Relaxed structures: Rb2CuCl2Br2

Films of Rb2CuCl2Br2 were cut with (001), (100) or (110) faces. Each has the bulk's composition, and bare surfaces. The in-plane lattice was held at the bulk's, and all atoms relaxed.

Rb2CuCl2Br2 (Cmce), spin-polarized, relaxed in PBEsol (GPAW):
{"group": "Cmce", "cell": {"a": 16.255, "b": 7.113, "c": 7.113}, "sites": [["Br", "8d", 0.1539, 0, 0], ["Cl", "8f", 0, 0.2255, 0.2255], ["Cu", "4a", 0, 0, 0], ["Rb", "8d", 0.1333, 0, 0.5]]}

The (001) surface of Rb2CuCl2Br2 (Cmce), 10.7 Å film, spin-polarized, relaxed in PBEsol (GPAW):
21
Lattice="7.1131 0 0 -3.5565 8.1273 0 0 0 23.3211" pbc="T T F"
Cl 1.753 0 6.593
Cu 0.151 0 8.143
Rb 3.49 2.234 8.15
Br -0.016 2.481 8.078
Br 3.54 5.646 8.078
Rb -0.067 5.894 8.15
Cl 5.475 0 9.549
Cl 1.923 0 10.111
Cu 3.557 0 11.661
Rb 0 2.159 11.661
Br 3.557 2.503 11.661
Br 0 5.624 11.661
Rb 3.557 5.969 11.661
Cl 5.19 0 13.21
Cl 1.638 0 13.772
Cu 6.962 0 15.179
Rb 3.623 2.234 15.172
Br 0.016 2.481 15.243
Br 3.573 5.646 15.243
Rb 0.067 5.894 15.172
Cl 5.36 0 16.728

The (100) surface of Rb2CuCl2Br2 (Cmce), 8.1 Å film, spin-polarized, relaxed in PBEsol (GPAW):
14
Lattice="7.1131 0 0 0 7.1131 0 0 0 18.0035" pbc="T T F"
Br 3.557 0 6.501
Br 0 3.557 6.501
Rb 0 0 6.864
Rb 3.557 3.557 6.864
Cu 3.557 0 9.002
Cl 5.166 1.609 9.002
Cl 1.609 1.947 9.002
Cu 0 3.557 9.002
Cl 5.504 5.166 9.002
Cl 1.947 5.504 9.002
Rb 0 0 11.139
Rb 3.557 3.557 11.139
Br 3.557 0 11.503
Br 0 3.557 11.503

The (110) surface of Rb2CuCl2Br2 (Cmce), 9.8 Å film, spin-polarized, relaxed in PBEsol (GPAW):
21
Lattice="7.1131 0 0 0 8.8714 0 0 0 22.4554" pbc="T T F"
Cl 5.346 6.696 6.622
Br 0.04 3.863 6.926
Rb 3.65 4.036 7.143
Cu 6.988 6.044 8.01
Rb 3.637 7.99 9.009
Br 0.045 8.316 8.984
Cl 1.649 5.441 9.335
Cl 5.197 5.229 9.846
Br 3.554 2.299 10.148
Rb 0.003 2.602 10.285
Cu 3.557 4.594 11.228
Rb 7.11 6.586 12.17
Br 3.559 6.889 12.307
Cl 1.916 3.959 12.61
Cl 5.465 3.747 13.121
Rb 3.476 1.198 13.447
Br 7.068 0.872 13.471
Cu 0.125 3.144 14.445
Rb 3.463 5.152 15.312
Br 7.073 5.325 15.53
Cl 1.767 2.491 15.834
